Trigonal Cu2InSb2 from first principles

This crystal was built from Zn2InSb2 (P-3m1) by replacing Zn by Cu.

How was it computed?
r2SCAN: meta-GGA DFT (our DFT code), gave the structure
HSE06: hybrid DFT (our DFT code), relaxed for itself

Computing times, on virtual CPUs of a shared Intel Xeon server
Method | k-points | One run
r2SCAN (our DFT code) | 9×9×5 | 72 s on 1 CPU
OFR2 (VASP) | 9×9×5 | not given
r2SCAN+SOC (our DFT code) | 9×9×5 | 2.1 min on 1 CPU
HSE06 (our DFT code) | 7×7×4 | 1.9 min on 2 CPUs
One run is the wall time to compute the 5-atom cell from scratch, at fixed geometry with those k-points, plus any analysis of its bands, orbitals and charges, which differs between methods.

The plasma energy is the unscreened one, from the bands' slopes on the Fermi surface, which was sampled on a fine grid of its own, and not on the k-mesh. It is not the plasmon's energy, which is shifted by transitions between bands. Among metals that have been measured, Drude fits to optical data mostly come within 10% of such values for simple and noble metals. They are up to about 40% lower for transition metals and their compounds, and lower still for strongly correlated ones. The mean over directions is a root mean square. The resistivity is only the part that phonons cause in a perfect, ordered crystal, by the Boltzmann equation with harmonic phonons and no thermal expansion. In tests, half of 74 compounds measured 1.1 to 2 times r2SCAN's value, or 1.2 to 2.1 times PBEsol's, in part from their defects. A quarter measured more, carbides often several times as much, and a few about a third less than was computed. The mean over directions is the inverse of the mean conductivity, and is near a polycrystal's value. HSE06 tends to make a metal's bands too wide and its moments too large, so a GGA is often nearer to measurement.

Where are the atoms?
The crystal is trigonal (P-3m1). Its primitive cell in JSON:
{"lattice_angstrom": [[4.0666, 0.0, 0.0], [-2.0333, 3.5217, 0.0], [0.0, 0.0, 7.7394]], "species": ["Cu", "Cu", "In", "Sb", "Sb"], "fractional": [[0.3333, 0.6667, 0.4141], [0.6667, 0.3333, 0.5859], [0.0, 0.0, 0.0], [0.3333, 0.6667, 0.7449], [0.6667, 0.3333, 0.2551]]}

What is known of its stability?
At 0 K, r2SCAN finds no imaginary vibration in a supercell of 160 atoms. In r2SCAN it is unstable against its elements.

What does the calculation predict?
Property | r2SCAN | HSE06
Formation energy (eV/atom) | 0.065 | 0.043
Volume per atom (Å³) | 22.17 | 22.26
Resistivity from phonons at 300 K (mean over directions), in μΩ cm | 15.3 | n/a
Drude plasma energy (mean over directions), in eV | 6.09 | n/a

It has no band gap in r2SCAN. It has none in HSE06 either. Local-orbital PBEsol in the program SIESTA disagrees on the formation energy, giving 0.190 eV/atom.